Hexagonal Ca2Pd6As3 from first principles

The starting structure is a calculated one from the Open Quantum Materials Database.

How was it computed?
r2SCAN: meta-GGA DFT (our DFT code), gave the structure
HSE06: hybrid DFT (our DFT code), at the r2SCAN geometry
PBEsol: plane-wave DFT (our DFT code), relaxed for itself
SevenNet-0: machine-learned potential, relaxed for itself

Computing times, on virtual CPUs of a shared AMD EPYC server
Method | k-points | One run
r2SCAN (our DFT code) | 5×5×7 | 78 s on 1 CPU
r2SCAN (VASP) | 5×5×7 | not given
PBEsol (our DFT code) | 5×5×7 | 42 s on 1 CPU
r2SCAN+SOC (our DFT code) | 5×5×7 | 2.2 min on 2 CPUs
MGGAC (VASP) | 5×5×7 | not given
HSE06 (our DFT code) | 5×5×7 | 2 min on 8 CPUs
HSEsol (our DFT code) | 5×5×7 | 71 s on 8 CPUs
SevenNet-0 | n/a | under 1 s on 1 CPU
One run is the wall time to compute the 11-atom cell from scratch, at fixed geometry with those k-points, plus any analysis of its bands, orbitals and charges, which differs between methods.

HSE06 tends to make a metal's bands too wide and its moments too large, so a GGA is often nearer to measurement. The density of states is a broadened average over interpolated bands, and can be 20% or more from the value at the Fermi level itself.

What does the calculation predict?
Property | r2SCAN | HSE06 | PBEsol | SevenNet-0
Formation energy (eV/atom) | −0.775 | n/a | −0.714 | −0.704
Volume per atom (Å³) | 18.52 | n/a | 18.03 | 19.10
Bulk modulus (GPa) | n/a | n/a | 112 | 84
Density of states within 0.4 eV of E_F (states/eV per atom) | 0.32 | 0.23 | 0.36 | n/a
Shear modulus (GPa) | n/a | n/a | 36 | 19
Debye temperature from elasticity (K) | n/a | n/a | 273 | 202
Highest phonon at Γ (cm⁻¹) | n/a | n/a | 248 | 217

It has no band gap in r2SCAN. It has none in HSE06 or HSEsol either.

What is known of its stability?
At 0 K, PBEsol finds no imaginary vibration at the zone centre.

Where are the atoms?
data_Ca2Pd6As3
_symmetry_space_group_name_H-M 'P-62m'
_symmetry_Int_Tables_number 189
_cell_length_a 7.35
_cell_length_b 7.35
_cell_length_c 4.354
_cell_angle_alpha 90
_cell_angle_beta 90
_cell_angle_gamma 120
loop_
_atom_site_label
_atom_site_fract_x
_atom_site_fract_y
_atom_site_fract_z
Ca1 0.3333 0.6667 0
As1 0 0.3724 0.5
Pd1 0 0.2142 0
Pd2 0 0.7072 0.5